Relaxed structures: MgO

Films of MgO with (001) faces were cut to different thicknesses. Each has the bulk's composition, and bare surfaces. The in-plane lattice was held at the bulk's, and all atoms relaxed.

The (001) surface of MgO (Fm-3m), 6.2 Å film, relaxed in LDA (VASP):
6
Lattice="2.9429 0 0 0 2.9429 0 0 0 17.162" pbc="T T F"
O 0 0 6.477
Mg 1.471 1.471 6.516
Mg 0 0 8.581
O 1.471 1.471 8.581
Mg 1.471 1.471 10.646
O 0 0 10.685

The (001) surface of MgO (Fm-3m), 8.3 Å film, relaxed in LDA (VASP):
8
Lattice="2.9429 0 0 0 2.9429 0 0 0 19.243" pbc="T T F"
O 0 0 6.476
Mg 1.471 1.471 6.517
Mg 0 0 8.576
O 1.471 1.471 8.584
O 0 0 10.659
Mg 1.471 1.471 10.667
Mg 0 0 12.726
O 1.471 1.471 12.767

The (001) surface of MgO (Fm-3m), 10.4 Å film, relaxed in LDA (VASP):
10
Lattice="2.9429 0 0 0 2.9429 0 0 0 21.324" pbc="T T F"
O 0 0 6.475
Mg 1.471 1.471 6.516
Mg 0 0 8.577
O 1.471 1.471 8.583
O 0 0 10.662
Mg 1.471 1.471 10.662
Mg 0 0 12.748
O 1.471 1.471 12.741
O 0 0 14.849
Mg 1.471 1.471 14.808

The (001) surface of MgO (Fm-3m), 12.5 Å film, relaxed in LDA (VASP):
12
Lattice="2.9429 0 0 0 2.9429 0 0 0 23.405" pbc="T T F"
O 0 0 6.475
Mg 1.471 1.471 6.515
Mg 0 0 8.576
O 1.471 1.471 8.582
O 0 0 10.661
Mg 1.471 1.471 10.662
Mg 0 0 12.743
O 1.471 1.471 12.744
O 0 0 14.823
Mg 1.471 1.471 14.829
Mg 0 0 16.89
O 1.471 1.471 16.93
